Relaxed structures: KLiNb2O6

Biaxial strain was applied to KLiNb2O6 in the (0001) plane. Positive strain is tensile. Indices refer to the conventional cell of the ordered crystal (R3m). The atoms and the rest of the lattice relaxed, so that the only stress is the imposed one.

KLiNb2O6 (R3m), unstable to distortion according to a learned potential, relaxed in r2SCAN (our DFT code) (doubtful):
{"group": "R3m", "cell": {"a": 5.759, "c": 16.247}, "sites": [["K", "3a", 0, 0, 0.7426], ["Li", "3a", 0, 0, 0.9628], ["Nb", "3a", 0, 0, 0.1668], ["Nb", "3a", 0, 0, 0.5378], ["O", "9b", 0.0076, 0.5038, 0.2554], ["O", "9b", 0.0135, 0.5067, 0.7825]]}

KLiNb2O6 (R3m), unstable to distortion according to a learned potential, relaxed in PBE (our DFT code):
{"group": "R3m", "cell": {"a": 5.83, "c": 17.438}, "sites": [["K", "3a", 0, 0, 0.7343], ["Li", "3a", 0, 0, 0.9516], ["Nb", "3a", 0, 0, 0.1671], ["Nb", "3a", 0, 0, 0.5399], ["O", "9b", 0.0118, 0.5059, 0.2551], ["O", "9b", 0.0119, 0.506, 0.7885]]}

KLiNb2O6 (R3m), unstable to distortion according to a learned potential, relaxed in SCAN (VASP):
{"group": "R3m", "cell": {"a": 5.745, "c": 16.014}, "sites": [["K", "3a", 0, 0, 0.7444], ["Li", "3a", 0, 0, 0.9644], ["Nb", "3a", 0, 0, 0.167], ["Nb", "3a", 0, 0, 0.5373], ["O", "9b", 0.0073, 0.5036, 0.2554], ["O", "9b", 0.0142, 0.5071, 0.7814]]}

KLiNb2O6 (R3m), -1.6% biaxial strain in the (0001) plane, relaxed in r2SCAN (our DFT code) (doubtful):
{"group": "R3m", "cell": {"a": 5.665, "c": 16.343}, "sites": [["K", "3a", 0, 0, 0.2596], ["Li", "3a", 0, 0, 0.0331], ["Nb", "3a", 0, 0, 0.4625], ["Nb", "3a", 0, 0, 0.8325], ["O", "9b", 0.1686, 0.3372, 0.0781], ["O", "9b", 0.1723, 0.3446, 0.5515]]}

KLiNb2O6 (R3m), -1.6% biaxial strain in the (0001) plane, relaxed in PBE (our DFT code):
{"group": "R3m", "cell": {"a": 5.737, "c": 17.47}, "sites": [["K", "3a", 0, 0, 0.7332], ["Li", "3a", 0, 0, 0.9563], ["Nb", "3a", 0, 0, 0.1676], ["Nb", "3a", 0, 0, 0.5394], ["O", "9b", 0.0082, 0.5041, 0.255], ["O", "9b", 0.0096, 0.5048, 0.7874]]}

KLiNb2O6 (R3m), -1.6% biaxial strain in the (0001) plane, relaxed in SCAN (VASP):
{"group": "R3m", "cell": {"a": 5.653, "c": 16.1}, "sites": [["K", "3a", 0, 0, 0.7421], ["Li", "3a", 0, 0, 0.9696], ["Nb", "3a", 0, 0, 0.1675], ["Nb", "3a", 0, 0, 0.537], ["O", "9b", 0.0032, 0.5016, 0.2552], ["O", "9b", 0.012, 0.506, 0.7805]]}

KLiNb2O6 (R3m), -0.8% biaxial strain in the (0001) plane, relaxed in r2SCAN (our DFT code) (doubtful):
{"group": "R3m", "cell": {"a": 5.711, "c": 16.294}, "sites": [["K", "3a", 0, 0, 0.7415], ["Li", "3a", 0, 0, 0.9649], ["Nb", "3a", 0, 0, 0.1671], ["Nb", "3a", 0, 0, 0.5377], ["O", "9b", 0.0057, 0.5029, 0.2553], ["O", "9b", 0.0123, 0.5062, 0.7821]]}

KLiNb2O6 (R3m), -0.8% biaxial strain in the (0001) plane, relaxed in PBE (our DFT code):
{"group": "R3m", "cell": {"a": 5.784, "c": 17.455}, "sites": [["K", "3a", 0, 0, 0.7338], ["Li", "3a", 0, 0, 0.9539], ["Nb", "3a", 0, 0, 0.1673], ["Nb", "3a", 0, 0, 0.5397], ["O", "9b", 0.01, 0.505, 0.255], ["O", "9b", 0.0107, 0.5054, 0.788]]}

KLiNb2O6 (R3m), -0.8% biaxial strain in the (0001) plane, relaxed in SCAN (VASP):
{"group": "R3m", "cell": {"a": 5.699, "c": 15.973}, "sites": [["K", "3a", 0, 0, 0.2562], ["Li", "3a", 0, 0, 0.0317], ["Nb", "3a", 0, 0, 0.463], ["Nb", "3a", 0, 0, 0.8328], ["O", "9b", 0.1691, 0.3383, 0.078], ["O", "9b", 0.1733, 0.3467, 0.5529]]}

KLiNb2O6 (R3m), +0.8% biaxial strain in the (0001) plane, relaxed in r2SCAN (our DFT code) (doubtful):
{"group": "R3m", "cell": {"a": 5.803, "c": 16.21}, "sites": [["K", "3a", 0, 0, 0.7435], ["Li", "3a", 0, 0, 0.9608], ["Nb", "3a", 0, 0, 0.1664], ["Nb", "3a", 0, 0, 0.538], ["O", "9b", 0.0094, 0.5047, 0.2554], ["O", "9b", 0.0145, 0.5073, 0.7828]]}

KLiNb2O6 (R3m), +0.8% biaxial strain in the (0001) plane, relaxed in PBE (our DFT code):
{"group": "R3m", "cell": {"a": 5.877, "c": 17.418}, "sites": [["K", "3a", 0, 0, 0.2652], ["Li", "3a", 0, 0, 0.0506], ["Nb", "3a", 0, 0, 0.4598], ["Nb", "3a", 0, 0, 0.8331], ["O", "9b", 0.1732, 0.3465, 0.5443], ["O", "9b", 0.1734, 0.3468, 0.0782]]}

KLiNb2O6 (R3m), +0.8% biaxial strain in the (0001) plane, relaxed in SCAN (VASP):
{"group": "R3m", "cell": {"a": 5.791, "c": 15.912}, "sites": [["K", "3a", 0, 0, 0.2544], ["Li", "3a", 0, 0, 0.0363], ["Nb", "3a", 0, 0, 0.4627], ["Nb", "3a", 0, 0, 0.8334], ["O", "9b", 0.1711, 0.3422, 0.0779], ["O", "9b", 0.1744, 0.3488, 0.552]]}

KLiNb2O6 (R3m), +1.6% biaxial strain in the (0001) plane, relaxed in r2SCAN (our DFT code) (doubtful):
{"group": "R3m", "cell": {"a": 5.849, "c": 16.175}, "sites": [["K", "3a", 0, 0, 0.7443], ["Li", "3a", 0, 0, 0.9589], ["Nb", "3a", 0, 0, 0.1661], ["Nb", "3a", 0, 0, 0.5382], ["O", "9b", 0.0112, 0.5056, 0.2555], ["O", "9b", 0.0157, 0.5078, 0.7832]]}

KLiNb2O6 (R3m), +1.6% biaxial strain in the (0001) plane, relaxed in PBE (our DFT code):
{"group": "R3m", "cell": {"a": 5.923, "c": 17.395}, "sites": [["K", "3a", 0, 0, 0.7353], ["Li", "3a", 0, 0, 0.9476], ["Nb", "3a", 0, 0, 0.1667], ["Nb", "3a", 0, 0, 0.5405], ["O", "9b", 0.0145, 0.5072, 0.7894], ["O", "9b", 0.0152, 0.5076, 0.2551]]}

KLiNb2O6 (R3m), +1.6% biaxial strain in the (0001) plane, other dimensions held, relaxed in r2SCAN (our DFT code) (doubtful):
{"group": "R3m", "cell": {"a": 5.849, "c": 16.263}, "sites": [["K", "3a", 0, 0, 0.7435], ["Li", "3a", 0, 0, 0.9582], ["Nb", "3a", 0, 0, 0.1662], ["Nb", "3a", 0, 0, 0.5384], ["O", "9b", 0.0113, 0.5057, 0.2554], ["O", "9b", 0.0155, 0.5077, 0.7837]]}

KLiNb2O6 (R3m), +1.6% biaxial strain in the (0001) plane, other dimensions held, relaxed in PBE (our DFT code):
{"group": "R3m", "cell": {"a": 5.923, "c": 17.438}, "sites": [["K", "3a", 0, 0, 0.735], ["Li", "3a", 0, 0, 0.9473], ["Nb", "3a", 0, 0, 0.1667], ["Nb", "3a", 0, 0, 0.5405], ["O", "9b", 0.0144, 0.5072, 0.7896], ["O", "9b", 0.0152, 0.5076, 0.2551]]}

KLiNb2O6 (R3m), +1.6% biaxial strain in the (0001) plane, other dimensions held, relaxed in SCAN (VASP):
{"group": "R3m", "cell": {"a": 5.837, "c": 16.007}, "sites": [["K", "3a", 0, 0, 0.7455], ["Li", "3a", 0, 0, 0.9601], ["Nb", "3a", 0, 0, 0.1663], ["Nb", "3a", 0, 0, 0.5378], ["O", "9b", 0.0108, 0.5054, 0.2554], ["O", "9b", 0.0161, 0.508, 0.7826]]}
